Relaxed structures: Hf4Mo2BN

Hydrostatic pressure was applied to Hf4Mo2BN. The atoms and the lattice relaxed at each pressure.

Hf4Mo2BN (P-3m1), at 4 GPa, relaxed in PBE (VASP):
{"group": "P-3m1", "cell": {"a": 3.17, "c": 14.43}, "sites": [["B", "1a", 0, 0, 0], ["Hf", "2d", "1/3", "2/3", 0.5925], ["Hf", "2d", "1/3", "2/3", 0.8986], ["Mo", "2d", "1/3", "2/3", 0.2536], ["N", "1b", 0, 0, 0.5]]}

Hf4Mo2BN (P-3m1), at 8 GPa, relaxed in PBE (VASP):
{"group": "P-3m1", "cell": {"a": 3.148, "c": 14.335}, "sites": [["B", "1a", 0, 0, 0], ["Hf", "2d", "1/3", "2/3", 0.5929], ["Hf", "2d", "1/3", "2/3", 0.8983], ["Mo", "2d", "1/3", "2/3", 0.2535], ["N", "1b", 0, 0, 0.5]]}

Hf4Mo2BN (P-3m1), at 16 GPa, relaxed in PBE (VASP):
{"group": "P-3m1", "cell": {"a": 3.108, "c": 14.164}, "sites": [["B", "1a", 0, 0, 0], ["Hf", "2d", "1/3", "2/3", 0.5935], ["Hf", "2d", "1/3", "2/3", 0.8978], ["Mo", "2d", "1/3", "2/3", 0.2531], ["N", "1b", 0, 0, 0.5]]}
